Crystal record: In7As2Bi5 (R3m)

In7As2Bi5 was derived from Al7As2Sb5 (R3m; itself made from AlSb by substitution) by replacing Al by In, then replacing Sb by Bi.

How was it computed?
We optimised the atoms and lattice with plane-wave r2SCAN in our DFT code, keeping the symmetry. We then ran N12 (VASP) on the result. For comparison we relaxed it with PBEsol (our DFT code) and the machine-learned potential PET-MAD-S 1.6.

Computing times, on virtual CPUs of a shared AMD EPYC server
Method | k-points | One run
r2SCAN (our DFT code) | 8×8×8 | 3.8 min on 4 CPUs
r2SCAN (VASP) | 8×8×8 | not given
PBEsol (our DFT code) | 8×8×8 | 3 min on 2 CPUs
N12 (VASP) | 8×8×8 | not given
r2SCAN+D3(BJ)-ATM (our DFT code) | 8×8×8 | 2 min on 2 CPUs
PET-MAD-S 1.6 | n/a | under 1 s on 1 CPU
One run is the wall time to compute the 14-atom cell from scratch, at fixed geometry with those k-points, plus any analysis of its bands, orbitals and charges, which differs between methods.

N12 is a nonseparable gradient functional of the Minnesota family, fitted to molecules and solids. The density of states is a broadened average over interpolated bands, and can be 20% or more from the value at the Fermi level itself.

Where are the atoms?
The crystal is trigonal (R3m). Its primitive cell in extended XYZ format, in Å:
14
Lattice="2.323 0 4.0236 2.323 0 -4.0236 -2.323 26.6132 1.3412" pbc="T T T"
In 0 0.341 0
In 2.323 3.713 1.341
In 2.323 7.683 -1.341
In 0 11.061 0
In 2.323 15.03 1.341
In 0 19.005 2.682
In 0 22.977 0
As 2.323 1.052 1.341
As 0 8.407 0
Bi 2.323 4.763 -1.341
Bi 2.323 12.125 1.341
Bi 0 16.092 2.682
Bi 0 20.06 0
Bi 2.323 24.022 1.341

What is known of its stability?
At 0 K, PET-MAD-S 1.6 finds no imaginary vibration in a supercell of 56 atoms.

What does the calculation predict?
Property | r2SCAN | PBEsol | PET-MAD-S 1.6 | N12
Formation energy (eV/atom) | −0.129 | 0.021 | −0.138 | n/a
Volume per atom (Å³) | 35.54 | 35.01 | 35.35 | n/a
Bulk modulus (GPa) | n/a | n/a | 39 | n/a
Density of states within 0.4 eV of E_F (states/eV per atom) | 0.10 | 0.14 | n/a | 0.15

It has no band gap in r2SCAN.